Relaxed structures: GeSi5C5Sn

Biaxial strain was applied to GeSi5C5Sn in the (0001) plane. Positive strain is tensile. Indices refer to the conventional cell of the ordered crystal (P3m1). The atoms and the rest of the lattice relaxed, so that the only stress is the imposed one.

GeSi5C5Sn (P3m1), relaxed in TM (VASP):
{"group": "P3m1", "cell": {"a": 3.214, "c": 16.641}, "sites": [["C", "1a", 0, 0, 0.9851], ["C", "1b", "1/3", "2/3", 0.1724], ["C", "1b", "1/3", "2/3", 0.688], ["C", "1c", "2/3", "1/3", 0.3176], ["C", "1c", "2/3", "1/3", 0.8375], ["Ge", "1a", 0, 0, 0.5114], ["Si", "1a", 0, 0, 0.6551], ["Si", "1b", "1/3", "2/3", 0.2822], ["Si", "1b", "1/3", "2/3", 0.8028], ["Si", "1c", "2/3", "1/3", 0.4299], ["Si", "1c", "2/3", "1/3", 0.9511], ["Sn", "1a", 0, 0, 0.1169]]}

GeSi5C5Sn (P3m1), -0.8% biaxial strain in the (0001) plane, relaxed in r2SCAN (our DFT code):
{"group": "P3m1", "cell": {"a": 3.217, "c": 16.652}, "sites": [["C", "1a", 0, 0, 0.9857], ["C", "1b", "1/3", "2/3", 0.1726], ["C", "1b", "1/3", "2/3", 0.6871], ["C", "1c", "2/3", "1/3", 0.3188], ["C", "1c", "2/3", "1/3", 0.8373], ["Ge", "1a", 0, 0, 0.51], ["Si", "1a", 0, 0, 0.6535], ["Si", "1b", "1/3", "2/3", 0.2826], ["Si", "1b", "1/3", "2/3", 0.8019], ["Si", "1c", "2/3", "1/3", 0.4316], ["Si", "1c", "2/3", "1/3", 0.951], ["Sn", "1a", 0, 0, 0.1178]]}

GeSi5C5Sn (P3m1), -0.8% biaxial strain in the (0001) plane, relaxed in PBEsol (our DFT code):
{"group": "P3m1", "cell": {"a": 3.2, "c": 16.712}, "sites": [["C", "1a", 0, 0, 0.9857], ["C", "1b", "1/3", "2/3", 0.172], ["C", "1b", "1/3", "2/3", 0.6882], ["C", "1c", "2/3", "1/3", 0.3176], ["C", "1c", "2/3", "1/3", 0.8378], ["Ge", "1a", 0, 0, 0.5115], ["Si", "1a", 0, 0, 0.655], ["Si", "1b", "1/3", "2/3", 0.2817], ["Si", "1b", "1/3", "2/3", 0.8027], ["Si", "1c", "2/3", "1/3", 0.4298], ["Si", "1c", "2/3", "1/3", 0.9511], ["Sn", "1a", 0, 0, 0.1168]]}

GeSi5C5Sn (P3m1), -0.8% biaxial strain in the (0001) plane, relaxed in HSE06 (our DFT code):
{"group": "P3m1", "cell": {"a": 3.202, "c": 16.681}, "sites": [["C", "1a", 0, 0, 0.9861], ["C", "1b", "1/3", "2/3", 0.1718], ["C", "1b", "1/3", "2/3", 0.6882], ["C", "1c", "2/3", "1/3", 0.3176], ["C", "1c", "2/3", "1/3", 0.8379], ["Ge", "1a", 0, 0, 0.511], ["Si", "1a", 0, 0, 0.6547], ["Si", "1b", "1/3", "2/3", 0.2815], ["Si", "1b", "1/3", "2/3", 0.8027], ["Si", "1c", "2/3", "1/3", 0.4298], ["Si", "1c", "2/3", "1/3", 0.9513], ["Sn", "1a", 0, 0, 0.1172]]}

GeSi5C5Sn (P3m1), +0.8% biaxial strain in the (0001) plane, relaxed in r2SCAN (our DFT code):
{"group": "P3m1", "cell": {"a": 3.269, "c": 16.564}, "sites": [["C", "1a", 0, 0, 0.9857], ["C", "1b", "1/3", "2/3", 0.1721], ["C", "1b", "1/3", "2/3", 0.6866], ["C", "1c", "2/3", "1/3", 0.3189], ["C", "1c", "2/3", "1/3", 0.837], ["Ge", "1a", 0, 0, 0.5093], ["Si", "1a", 0, 0, 0.6536], ["Si", "1b", "1/3", "2/3", 0.2828], ["Si", "1b", "1/3", "2/3", 0.802], ["Si", "1c", "2/3", "1/3", 0.4323], ["Si", "1c", "2/3", "1/3", 0.9512], ["Sn", "1a", 0, 0, 0.1185]]}

GeSi5C5Sn (P3m1), +0.8% biaxial strain in the (0001) plane, relaxed in PBEsol (our DFT code):
{"group": "P3m1", "cell": {"a": 3.252, "c": 16.606}, "sites": [["C", "1a", 0, 0, 0.9856], ["C", "1b", "1/3", "2/3", 0.1715], ["C", "1b", "1/3", "2/3", 0.6875], ["C", "1c", "2/3", "1/3", 0.3177], ["C", "1c", "2/3", "1/3", 0.8373], ["Ge", "1a", 0, 0, 0.5106], ["Si", "1a", 0, 0, 0.6552], ["Si", "1b", "1/3", "2/3", 0.2821], ["Si", "1b", "1/3", "2/3", 0.8028], ["Si", "1c", "2/3", "1/3", 0.4307], ["Si", "1c", "2/3", "1/3", 0.9514], ["Sn", "1a", 0, 0, 0.1176]]}

GeSi5C5Sn (P3m1), +0.8% biaxial strain in the (0001) plane, relaxed in TM (VASP):
{"group": "P3m1", "cell": {"a": 3.239, "c": 16.589}, "sites": [["C", "1a", 0, 0, 0.9849], ["C", "1b", "1/3", "2/3", 0.1721], ["C", "1b", "1/3", "2/3", 0.6877], ["C", "1c", "2/3", "1/3", 0.3177], ["C", "1c", "2/3", "1/3", 0.8372], ["Ge", "1a", 0, 0, 0.5112], ["Si", "1a", 0, 0, 0.6553], ["Si", "1b", "1/3", "2/3", 0.2823], ["Si", "1b", "1/3", "2/3", 0.8028], ["Si", "1c", "2/3", "1/3", 0.4305], ["Si", "1c", "2/3", "1/3", 0.9511], ["Sn", "1a", 0, 0, 0.1172]]}

GeSi5C5Sn (P3m1), +0.8% biaxial strain in the (0001) plane, relaxed in HSE06 (our DFT code):
{"group": "P3m1", "cell": {"a": 3.254, "c": 16.555}, "sites": [["C", "1a", 0, 0, 0.9861], ["C", "1b", "1/3", "2/3", 0.1715], ["C", "1b", "1/3", "2/3", 0.6872], ["C", "1c", "2/3", "1/3", 0.3182], ["C", "1c", "2/3", "1/3", 0.8373], ["Ge", "1a", 0, 0, 0.5096], ["Si", "1a", 0, 0, 0.6542], ["Si", "1b", "1/3", "2/3", 0.2823], ["Si", "1b", "1/3", "2/3", 0.8025], ["Si", "1c", "2/3", "1/3", 0.4314], ["Si", "1c", "2/3", "1/3", 0.9515], ["Sn", "1a", 0, 0, 0.1182]]}

GeSi5C5Sn (P3m1), +1.6% biaxial strain in the (0001) plane, relaxed in r2SCAN (our DFT code):
{"group": "P3m1", "cell": {"a": 3.295, "c": 16.499}, "sites": [["C", "1a", 0, 0, 0.9858], ["C", "1b", "1/3", "2/3", 0.172], ["C", "1b", "1/3", "2/3", 0.6861], ["C", "1c", "2/3", "1/3", 0.3193], ["C", "1c", "2/3", "1/3", 0.8366], ["Ge", "1a", 0, 0, 0.5084], ["Si", "1a", 0, 0, 0.653], ["Si", "1b", "1/3", "2/3", 0.2833], ["Si", "1b", "1/3", "2/3", 0.8019], ["Si", "1c", "2/3", "1/3", 0.4332], ["Si", "1c", "2/3", "1/3", 0.9513], ["Sn", "1a", 0, 0, 0.119]]}

GeSi5C5Sn (P3m1), +1.6% biaxial strain in the (0001) plane, relaxed in PBEsol (our DFT code):
{"group": "P3m1", "cell": {"a": 3.278, "c": 16.534}, "sites": [["C", "1a", 0, 0, 0.9856], ["C", "1b", "1/3", "2/3", 0.1715], ["C", "1b", "1/3", "2/3", 0.6868], ["C", "1c", "2/3", "1/3", 0.3181], ["C", "1c", "2/3", "1/3", 0.8369], ["Ge", "1a", 0, 0, 0.5098], ["Si", "1a", 0, 0, 0.6547], ["Si", "1b", "1/3", "2/3", 0.2827], ["Si", "1b", "1/3", "2/3", 0.8026], ["Si", "1c", "2/3", "1/3", 0.4318], ["Si", "1c", "2/3", "1/3", 0.9514], ["Sn", "1a", 0, 0, 0.1182]]}

GeSi5C5Sn (P3m1), +1.6% biaxial strain in the (0001) plane, relaxed in HSE06 (our DFT code):
{"group": "P3m1", "cell": {"a": 3.279, "c": 16.47}, "sites": [["C", "1a", 0, 0, 0.986], ["C", "1b", "1/3", "2/3", 0.1716], ["C", "1b", "1/3", "2/3", 0.6863], ["C", "1c", "2/3", "1/3", 0.3189], ["C", "1c", "2/3", "1/3", 0.8368], ["Ge", "1a", 0, 0, 0.5085], ["Si", "1a", 0, 0, 0.6532], ["Si", "1b", "1/3", "2/3", 0.2832], ["Si", "1b", "1/3", "2/3", 0.8021], ["Si", "1c", "2/3", "1/3", 0.4329], ["Si", "1c", "2/3", "1/3", 0.9515], ["Sn", "1a", 0, 0, 0.1189]]}

GeSi5C5Sn (P3m1), +1.6% biaxial strain in the (0001) plane, other dimensions held, relaxed in r2SCAN (our DFT code):
{"group": "P3m1", "cell": {"a": 3.295, "c": 16.606}, "sites": [["C", "1a", 0, 0, 0.9858], ["C", "1b", "1/3", "2/3", 0.172], ["C", "1b", "1/3", "2/3", 0.6865], ["C", "1c", "2/3", "1/3", 0.3191], ["C", "1c", "2/3", "1/3", 0.8369], ["Ge", "1a", 0, 0, 0.5086], ["Si", "1a", 0, 0, 0.6533], ["Si", "1b", "1/3", "2/3", 0.2829], ["Si", "1b", "1/3", "2/3", 0.802], ["Si", "1c", "2/3", "1/3", 0.4326], ["Si", "1c", "2/3", "1/3", 0.9513], ["Sn", "1a", 0, 0, 0.1189]]}

GeSi5C5Sn (P3m1), +1.6% biaxial strain in the (0001) plane, other dimensions held, relaxed in PBEsol (our DFT code):
{"group": "P3m1", "cell": {"a": 3.278, "c": 16.666}, "sites": [["C", "1a", 0, 0, 0.9857], ["C", "1b", "1/3", "2/3", 0.1715], ["C", "1b", "1/3", "2/3", 0.6873], ["C", "1c", "2/3", "1/3", 0.318], ["C", "1c", "2/3", "1/3", 0.8373], ["Ge", "1a", 0, 0, 0.5098], ["Si", "1a", 0, 0, 0.6548], ["Si", "1b", "1/3", "2/3", 0.2823], ["Si", "1b", "1/3", "2/3", 0.8027], ["Si", "1c", "2/3", "1/3", 0.4312], ["Si", "1c", "2/3", "1/3", 0.9514], ["Sn", "1a", 0, 0, 0.1181]]}

GeSi5C5Sn (P3m1), +1.6% biaxial strain in the (0001) plane, other dimensions held, relaxed in HSE06 (our DFT code):
{"group": "P3m1", "cell": {"a": 3.279, "c": 16.623}, "sites": [["C", "1a", 0, 0, 0.9862], ["C", "1b", "1/3", "2/3", 0.1715], ["C", "1b", "1/3", "2/3", 0.687], ["C", "1c", "2/3", "1/3", 0.3185], ["C", "1c", "2/3", "1/3", 0.8373], ["Ge", "1a", 0, 0, 0.5088], ["Si", "1a", 0, 0, 0.6538], ["Si", "1b", "1/3", "2/3", 0.2825], ["Si", "1b", "1/3", "2/3", 0.8024], ["Si", "1c", "2/3", "1/3", 0.4319], ["Si", "1c", "2/3", "1/3", 0.9515], ["Sn", "1a", 0, 0, 0.1187]]}
